Relaxed structures: SnGe7

One point defect at a time was put into SnGe7: Ge vacancy (site 2 of 4); Ge vacancy (site 3 of 4); Sn vacancy. The perfect cell has 32 atoms. Its lattice was held, and the atoms relaxed.

A neutral Ge vacancy (site 2 of 4) in SnGe7 (P-4m2), 32-atom cell, relaxed in r2SCAN:
{"group": "Imm2", "cell": {"a": 8.192, "b": 8.192, "c": 23.165}, "sites": [["Ge", "2a", 0, 0, 0.18], ["Ge", "2a", 0, 0, 0.436], ["Ge", "2a", 0, 0, 0.9428], ["Ge", "2b", 0, 0.5, 0.1807], ["Ge", "2b", 0, 0.5, 0.4402], ["Ge", "2b", 0, 0.5, 0.6846], ["Ge", "2b", 0, 0.5, 0.9406], ["Ge", "4c", 0.2337, 0, 0.6311], ["Ge", "4c", 0.2425, 0.5, 0.8758], ["Ge", "4c", 0.2451, 0.5, 0.621], ["Ge", "4c", 0.248, 0, 0.8797], ["Ge", "4d", 0, 0.2467, 0.4999], ["Ge", "4d", 0, 0.2539, 0.0032], ["Ge", "8e", 0.2345, 0.2449, 0.8164], ["Ge", "8e", 0.2459, 0.2428, 0.5635], ["Sn", "4d", 0, 0.2003, 0.7343], ["Sn", "4d", 0, 0.2509, 0.2525]]}

A neutral Ge vacancy (site 2 of 4) in SnGe7 (P-4m2), 32-atom cell, relaxed in PBEsol:
{"group": "Imm2", "cell": {"a": 8.207, "b": 8.207, "c": 23.098}, "sites": [["Ge", "2a", 0, 0, 0.1804], ["Ge", "2a", 0, 0, 0.4358], ["Ge", "2a", 0, 0, 0.9441], ["Ge", "2b", 0, 0.5, 0.1779], ["Ge", "2b", 0, 0.5, 0.4402], ["Ge", "2b", 0, 0.5, 0.6855], ["Ge", "2b", 0, 0.5, 0.9408], ["Ge", "4c", 0.2234, 0, 0.6333], ["Ge", "4c", 0.2423, 0.5, 0.8752], ["Ge", "4c", 0.2445, 0.5, 0.6211], ["Ge", "4c", 0.2468, 0, 0.8799], ["Ge", "4d", 0, 0.2466, 0.5], ["Ge", "4d", 0, 0.255, 0.0042], ["Ge", "8e", 0.2323, 0.2443, 0.816], ["Ge", "8e", 0.2451, 0.2413, 0.5642], ["Sn", "4d", 0, 0.1949, 0.7317], ["Sn", "4d", 0, 0.2544, 0.2517]]}

A neutral Ge vacancy (site 3 of 4) in SnGe7 (P-4m2), 32-atom cell, relaxed in r2SCAN:
{"group": "Imm2", "cell": {"a": 8.192, "b": 8.192, "c": 23.165}, "sites": [["Ge", "2a", 0, 0, 0.1781], ["Ge", "2a", 0, 0, 0.6823], ["Ge", "2a", 0, 0, 0.94], ["Ge", "2b", 0, 0.5, 0.1805], ["Ge", "2b", 0, 0.5, 0.4393], ["Ge", "2b", 0, 0.5, 0.68], ["Ge", "2b", 0, 0.5, 0.94], ["Ge", "4c", 0.2324, 0, 0.3888], ["Ge", "4c", 0.2463, 0.5, 0.6184], ["Ge", "4c", 0.2484, 0, 0.6203], ["Ge", "4c", 0.2491, 0.5, 0.378], ["Ge", "4d", 0, 0.2364, 0.4921], ["Ge", "4d", 0, 0.2512, 0.0005], ["Ge", "8e", 0.2435, 0.2473, 0.5577], ["Ge", "8e", 0.2475, 0.2415, 0.3226], ["Sn", "4d", 0, 0.2482, 0.2498], ["Sn", "4d", 0, 0.2537, 0.7516]]}

A neutral Ge vacancy (site 3 of 4) in SnGe7 (P-4m2), 32-atom cell, relaxed in PBEsol:
{"group": "Imm2", "cell": {"a": 8.207, "b": 8.207, "c": 23.098}, "sites": [["Ge", "2a", 0, 0, 0.1798], ["Ge", "2a", 0, 0, 0.4418], ["Ge", "2a", 0, 0, 0.6796], ["Ge", "2a", 0, 0, 0.9377], ["Ge", "2b", 0, 0.5, 0.176], ["Ge", "2b", 0, 0.5, 0.6836], ["Ge", "2b", 0, 0.5, 0.9399], ["Ge", "4c", 0.2184, 0.5, 0.3938], ["Ge", "4c", 0.2447, 0, 0.6168], ["Ge", "4c", 0.2467, 0, 0.3782], ["Ge", "4c", 0.2472, 0.5, 0.6203], ["Ge", "4d", 0, 0.2467, 0.0005], ["Ge", "4d", 0, 0.278, 0.4875], ["Ge", "8e", 0.2403, 0.2543, 0.556], ["Ge", "8e", 0.2461, 0.2622, 0.3244], ["Sn", "4d", 0, 0.2443, 0.753], ["Sn", "4d", 0, 0.2531, 0.25]]}

A neutral Sn vacancy in SnGe7 (P-4m2), 32-atom cell, relaxed in r2SCAN:
{"group": "I-4m2", "cell": {"a": 8.192, "c": 23.165}, "sites": [["Ge", "2c", 0, 0.5, 0.25], ["Ge", "2d", 0, 0.5, 0.75], ["Ge", "4e", 0, 0, 0.253], ["Ge", "8i", 0, 0.1964, 0.0592], ["Ge", "8i", 0, 0.2492, 0.8094], ["Ge", "8i", 0, 0.2538, 0.313], ["Ge", "8i", 0, 0.259, 0.5715], ["Ge", "16j", 0.2392, 0.2453, 0.1265], ["Sn", "2b", 0, 0, 0.5], ["Sn", "4f", 0, 0.5, 0.0076]]}

A neutral Sn vacancy in SnGe7 (P-4m2), 32-atom cell, relaxed in PBEsol:
{"group": "I-4m2", "cell": {"a": 8.207, "c": 23.098}, "sites": [["Ge", "2c", 0, 0.5, 0.25], ["Ge", "2d", 0, 0.5, 0.75], ["Ge", "4e", 0, 0, 0.254], ["Ge", "8i", 0, 0.1896, 0.0562], ["Ge", "8i", 0, 0.2482, 0.8094], ["Ge", "8i", 0, 0.2549, 0.314], ["Ge", "8i", 0, 0.2607, 0.5714], ["Ge", "16j", 0.237, 0.2441, 0.1255], ["Sn", "2b", 0, 0, 0.5], ["Sn", "4f", 0, 0.5, 0.0088]]}
